Relaxed structures: CsCeS2

In CsCeS2, one S atom in 14 was replaced by Cl, As or Se. All runs used one cell of 28 atoms, in which the atoms and the lattice relaxed.

CsCeS2 (R-3m), spin-polarized, relaxed in PBEsol (VASP):
{"group": "R-3m", "cell": {"a": 4.18, "c": 23.81}, "sites": [["Ce", "3b", 0, 0, 0.5], ["Cs", "3a", 0, 0, 0], ["S", "6c", 0, 0, 0.2288]]}

Cl substituting for S in CsCeS2 (R-3m), 1 in 14, spin-polarized, relaxed in PBEsol (VASP):
{"group": "R3", "cell": {"a": 11.036, "c": 23.849}, "sites": [["Ce", "3a", 0, 0, 0.5006], ["Ce", "9b", 0.0491, 0.8028, 0.1642], ["Ce", "9b", 0.142, 0.4292, 0.5003], ["Cl", "3a", 0, 0, 0.2325], ["Cs", "3a", 0, 0, 0.9996], ["Cs", "9b", 0.0487, 0.8117, 0.6665], ["Cs", "9b", 0.1403, 0.4251, 0.0013], ["S", "3a", 0, 0, 0.7714], ["S", "9b", 0.0477, 0.8076, 0.8959], ["S", "9b", 0.0494, 0.8117, 0.4365], ["S", "9b", 0.143, 0.4263, 0.2292], ["S", "9b", 0.144, 0.4301, 0.7713]]}

As substituting for S in CsCeS2 (R-3m), 1 in 14, spin-polarized, relaxed in PBEsol (VASP):
{"group": "R3", "cell": {"a": 11.1, "c": 23.867}, "sites": [["As", "3a", 0, 0, 0.7688], ["Ce", "3a", 0, 0, 0.501], ["Ce", "9b", 0.047, 0.2378, 0.167], ["Ce", "9b", 0.1432, 0.7148, 0.4995], ["Cs", "3a", 0, 0, 0.9996], ["Cs", "9b", 0.0496, 0.2451, 0.666], ["Cs", "9b", 0.1399, 0.7115, 0.0006], ["S", "3a", 0, 0, 0.2292], ["S", "9b", 0.0447, 0.2349, 0.4389], ["S", "9b", 0.0493, 0.2384, 0.8945], ["S", "9b", 0.1435, 0.7156, 0.2286], ["S", "9b", 0.1439, 0.7123, 0.7721]]}

Se substituting for S in CsCeS2 (R-3m), 1 in 14, spin-polarized, relaxed in PBEsol (VASP):
{"group": "R3", "cell": {"a": 11.089, "c": 23.876}, "sites": [["Ce", "3a", 0, 0, 0.5006], ["Ce", "9b", 0.0466, 0.2375, 0.1668], ["Ce", "9b", 0.14, 0.7154, 0.5008], ["Cs", "3a", 0, 0, 0.0001], ["Cs", "9b", 0.0495, 0.245, 0.6656], ["Cs", "9b", 0.1421, 0.713, 0.0004], ["S", "3a", 0, 0, 0.229], ["S", "9b", 0.0468, 0.237, 0.4385], ["S", "9b", 0.0487, 0.2373, 0.8949], ["S", "9b", 0.1425, 0.7129, 0.7717], ["S", "9b", 0.1443, 0.7161, 0.2293], ["Se", "3a", 0, 0, 0.7665]]}
